Relaxed structures: ZnAl2Te4

In ZnAl2Te4, one Al atom in 10 (site 2 of 2) was replaced by Hg or Pb. All runs used one cell of 35 atoms, in which the atoms and the lattice relaxed.

Hg substituting for Al (site 2 of 2) in ZnAl2Te4 (I-4), 1 in 10, relaxed in r2SCAN (VASP):
{"group": "I-4", "cell": {"a": 13.471, "c": 12.006}, "sites": [["Al", "2a", 0, 0, 0], ["Al", "8g", 0.1017, 0.8019, 0.749], ["Al", "8g", 0.103, 0.2996, 0.5049], ["Hg", "2c", 0, 0.5, 0.25], ["Te", "8g", 0.0432, 0.1552, 0.371], ["Te", "8g", 0.0466, 0.6448, 0.6335], ["Te", "8g", 0.0566, 0.1443, 0.8651], ["Te", "8g", 0.0569, 0.6658, 0.1221], ["Te", "8g", 0.2402, 0.7496, 0.3654], ["Zn", "2b", 0, 0, 0.5], ["Zn", "8g", 0.0988, 0.299, 0.9964]]}

Hg substituting for Al (site 2 of 2) in ZnAl2Te4 (I-4), 1 in 10, relaxed in PBEsol (VASP):
{"group": "I-4", "cell": {"a": 13.295, "c": 11.861}, "sites": [["Al", "2a", 0, 0, 0], ["Al", "8g", 0.1015, 0.8016, 0.7494], ["Al", "8g", 0.1032, 0.2999, 0.5041], ["Hg", "2c", 0, 0.5, 0.25], ["Te", "8g", 0.0388, 0.1558, 0.3683], ["Te", "8g", 0.0459, 0.6402, 0.6356], ["Te", "8g", 0.0571, 0.6699, 0.1259], ["Te", "8g", 0.0614, 0.1438, 0.8627], ["Te", "8g", 0.2356, 0.7505, 0.3629], ["Zn", "2b", 0, 0, 0.5], ["Zn", "8g", 0.099, 0.2991, 0.9968]]}

Pb substituting for Al (site 2 of 2) in ZnAl2Te4 (I-4), 1 in 10, spin-polarized, relaxed in r2SCAN (VASP):
{"group": "I-4", "cell": {"a": 13.527, "c": 12.099}, "sites": [["Al", "2a", 0, 0, 0], ["Al", "8g", 0.1029, 0.803, 0.7492], ["Al", "8g", 0.1037, 0.2961, 0.5097], ["Pb", "2c", 0, 0.5, 0.25], ["Te", "8g", 0.0439, 0.1558, 0.373], ["Te", "8g", 0.0466, 0.6465, 0.635], ["Te", "8g", 0.0546, 0.143, 0.8638], ["Te", "8g", 0.0603, 0.6732, 0.1126], ["Te", "8g", 0.2389, 0.7472, 0.3645], ["Zn", "2b", 0, 0, 0.5], ["Zn", "8g", 0.1001, 0.298, 0.992]]}

Pb substituting for Al (site 2 of 2) in ZnAl2Te4 (I-4), 1 in 10, spin-polarized, relaxed in PBEsol (VASP):
{"group": "I-4", "cell": {"a": 13.355, "c": 11.954}, "sites": [["Al", "2a", 0, 0, 0], ["Al", "8g", 0.1028, 0.8027, 0.7492], ["Al", "8g", 0.1038, 0.2966, 0.509], ["Pb", "2c", 0, 0.5, 0.25], ["Te", "8g", 0.0398, 0.1564, 0.3704], ["Te", "8g", 0.0461, 0.6419, 0.6369], ["Te", "8g", 0.0592, 0.1425, 0.8614], ["Te", "8g", 0.0606, 0.678, 0.1163], ["Te", "8g", 0.2348, 0.7481, 0.3622], ["Zn", "2b", 0, 0, 0.5], ["Zn", "8g", 0.1004, 0.2978, 0.9927]]}

Pb substituting for Al (site 2 of 2) in ZnAl2Te4 (I-4), 1 in 10, spin-polarized, relaxed in HSE06 (VASP):
{"group": "I-4", "cell": {"a": 13.507, "c": 12.061}, "sites": [["Al", "2a", 0, 0, 0], ["Al", "8g", 0.1027, 0.803, 0.7493], ["Al", "8g", 0.1038, 0.2962, 0.5095], ["Pb", "2c", 0, 0.5, 0.25], ["Te", "8g", 0.044, 0.1564, 0.3723], ["Te", "8g", 0.0459, 0.6466, 0.6355], ["Te", "8g", 0.0548, 0.1423, 0.8633], ["Te", "8g", 0.0608, 0.6732, 0.1138], ["Te", "8g", 0.2389, 0.748, 0.3637], ["Zn", "2b", 0, 0, 0.5], ["Zn", "8g", 0.1004, 0.2979, 0.9921]]}
